Computed properties of HfZrN2 (P2/m)

This crystal was derived from HfTiN2 (P2/m; itself made from TiN by substitution) by replacing Ti by Zr.

We optimised the atoms and lattice with plane-wave PBEsol in VASP, keeping the symmetry. For comparison we relaxed it with the machine-learned potential PET-OMat-S.

Computing times, on virtual CPUs of a shared server
Method | k-points | One run
PBEsol (VASP) | 6×11×5 | 2.1 min on 4 CPUs
r2SCAN (VASP) | 6×11×5 | 4 min on 6 CPUs
PET-OMat-S | n/a | under 1 s on 1 CPU
One run is the wall time to compute the 12-atom cell from scratch, at fixed geometry with those k-points, plus any analysis of its bands, orbitals and charges, which differs between methods.

The density of states is a broadened average over interpolated bands, and can be 20% or more from the value at the Fermi level itself.

data_HfZrN2
_symmetry_space_group_name_H-M 'P2/m'
_symmetry_Int_Tables_number 10
_cell_length_a 5.55
_cell_length_b 3.198
_cell_length_c 7.821
_cell_angle_alpha 90
_cell_angle_beta 90.13
_cell_angle_gamma 90
loop_
_atom_site_label
_atom_site_fract_x
_atom_site_fract_y
_atom_site_fract_z
N1 0.3223 0 0.6693
N2 0.156 0.5 0.3352
N3 0.5 0.5 0
N4 0 0 0
Zr1 0.3356 0 0.1689
Zr2 0.5 0.5 0.5
Hf1 0.8317 0.5 0.1652
Hf2 0 0 0.5

Property | PBEsol | PET-OMat-S
Formation energy (eV/atom) | −1.982 | −1.821
Volume per atom (Å³) | 11.57 | 11.90
Bulk modulus (GPa) | n/a | 244
Density of states within 0.4 eV of E_F (states/eV per atom) | 0.30 | n/a

It has no band gap in PBEsol, and the states at the Fermi level are mainly Zr d and Hf d.

At 0 K, PET-OMat-S finds no imaginary vibration in a supercell of 24 atoms.